Relaxed structures: In7AlSb8

In In7AlSb8, every Sb atom was replaced by P or As. Each began in the structure of In7AlSb8, and the atoms and the lattice relaxed within its symmetry.

In7AlSb8 (Pmm2), relaxed in PBEsol (VASP):
{"group": "Pmm2", "cell": {"a": 5.588, "b": 5.891, "c": 12.742}, "sites": [["Al", "1d", 0.5, 0.5, 0.4674], ["In", "1a", 0, 0, 0.0304], ["In", "1a", 0, 0, 0.2818], ["In", "1a", 0, 0, 0.5301], ["In", "1a", 0, 0, 0.7801], ["In", "1d", 0.5, 0.5, 0.2261], ["In", "1d", 0.5, 0.5, 0.712], ["In", "1d", 0.5, 0.5, 0.9686], ["Sb", "1b", 0, 0.5, 0.0681], ["Sb", "1b", 0, 0.5, 0.3267], ["Sb", "1b", 0, 0.5, 0.5626], ["Sb", "1b", 0, 0.5, 0.8219], ["Sb", "1c", 0.5, 0, 0.1832], ["Sb", "1c", 0.5, 0, 0.4314], ["Sb", "1c", 0.5, 0, 0.6813], ["Sb", "1c", 0.5, 0, 0.9284]]}

In7AlAs8 (Pmmm), unstable to distortion according to a learned potential, relaxed in PBEsol (VASP):
{"group": "Pmmm", "cell": {"a": 3.875, "b": 5.642, "c": 16.185}, "sites": [["Al", "1f", 0.5, 0.5, 0], ["As", "1b", 0.5, 0, 0], ["As", "1d", 0.5, 0, 0.5], ["As", "2r", 0, 0.5, 0.1113], ["As", "2r", 0, 0.5, 0.3732], ["As", "2s", 0.5, 0, 0.2473], ["In", "1h", 0.5, 0.5, 0.5], ["In", "2q", 0, 0, 0.1235], ["In", "2q", 0, 0, 0.3735], ["In", "2t", 0.5, 0.5, 0.2436]]}

In7AlAs8 (Pmm2), held on the lattice of In7AlSb8, relaxed in PBEsol (VASP):
{"group": "Pmm2", "cell": {"a": 5.588, "b": 5.891, "c": 12.742}, "sites": [["Al", "1d", 0.5, 0.5, 0.4874], ["As", "1b", 0, 0.5, 0.3274], ["As", "1b", 0, 0.5, 0.5202], ["As", "1b", 0, 0.5, 0.7968], ["As", "1b", 0, 0.5, 0.9896], ["As", "1c", 0.5, 0, 0.0102], ["As", "1c", 0.5, 0, 0.2027], ["As", "1c", 0.5, 0, 0.4792], ["As", "1c", 0.5, 0, 0.6732], ["In", "1a", 0, 0, 0.26], ["In", "1a", 0, 0, 0.5104], ["In", "1a", 0, 0, 0.7539], ["In", "1a", 0, 0, 0.9887], ["In", "1d", 0.5, 0.5, 0.0213], ["In", "1d", 0.5, 0.5, 0.2571], ["In", "1d", 0.5, 0.5, 0.7219]]}
